Relaxed structures: Ti2N

In Ti2N, every Ti atom was replaced by Cr or Nb. Each began in the structure of Ti2N, and the atoms and the lattice relaxed within its symmetry.

Ti2N (P42/mnm), relaxed in r2SCAN:
{"group": "P4_2/mnm", "cell": {"a": 4.935, "c": 3.023}, "sites": [["N", "2a", 0, 0, 0], ["Ti", "4f", 0.203, 0.797, 0.5]]}

Cr2N (P42/mnm), unstable to distortion according to a learned potential, relaxed in r2SCAN:
{"group": "P4_2/mnm", "cell": {"a": 4.592, "c": 2.742}, "sites": [["Cr", "4f", 0.2101, 0.7899, 0.5], ["N", "2a", 0, 0, 0]]}

Cr2N (P42/mnm), unstable to distortion according to a learned potential, relaxed in PBEsol:
{"group": "P4_2/mnm", "cell": {"a": 4.566, "c": 2.737}, "sites": [["Cr", "4f", 0.2077, 0.7923, 0.5], ["N", "2a", 0, 0, 0]]}

Nb2N (P42/mnm), unstable to distortion according to a learned potential, relaxed in r2SCAN:
{"group": "P4_2/mnm", "cell": {"a": 5.156, "c": 3.089}, "sites": [["N", "2a", 0, 0, 0], ["Nb", "4f", 0.2122, 0.7878, 0.5]]}

Nb2N (P42/mnm), unstable to distortion according to a learned potential, relaxed in PBEsol:
{"group": "P4_2/mnm", "cell": {"a": 5.12, "c": 3.071}, "sites": [["N", "2a", 0, 0, 0], ["Nb", "4f", 0.2107, 0.7893, 0.5]]}
